Crystal record: LiFe2ZnAs2 (Pmma)

The starting structure is that of LiFeAs (P4/nmm), with 1/2 of the Li replaced by Zn in one ordered arrangement.

GPAW relaxed the cell in PBEsol, with GPAW's PBE PAW data sets, plane waves to 550 eV, Gaussian smearing of 0.1 eV. A copy was also relaxed with the machine-learned potential PET-OMat-S.

Computing times, on virtual CPUs of a shared server
Method | k-points | One run
PBEsol (GPAW) | 6×6×6 | 1.7 min on 8 CPUs
PET-OMat-S | n/a | under 1 s on 1 CPU
One run is the wall time to compute the 12-atom cell from scratch, at fixed geometry with those k-points, plus any analysis of its bands, orbitals and charges, which differs between methods.

The density of states is a broadened average over interpolated bands, and can be 20% or more from the value at the Fermi level itself. The properties listed below are for a state with no moment on Fe.

data_LiFe2ZnAs2
_symmetry_space_group_name_H-M 'Pmma'
_symmetry_Int_Tables_number 51
_cell_length_a 5.433
_cell_length_b 5.432
_cell_length_c 5.67
_cell_angle_alpha 90
_cell_angle_beta 90
_cell_angle_gamma 90
loop_
_atom_site_label
_atom_site_fract_x
_atom_site_fract_y
_atom_site_fract_z
Li1 0.25 0 0.1754
Fe1 0 0.2586 0.5
Zn1 0.75 0.5 0.1883
As1 0.25 0 0.7234
As2 0.25 0.5 0.2523

Property | PBEsol | PET-OMat-S
Formation energy (eV/atom) | −0.297 | −0.276
Volume per atom (Å³) | 13.95 | 14.43
Bulk modulus (GPa) | n/a | 95
Density of states within 0.4 eV of E_F (states/eV per atom) | 0.59 | n/a

It has no band gap in PBEsol, and the states at the Fermi level are mainly Fe d.

At 0 K, PET-OMat-S finds no imaginary vibration at the zone centre.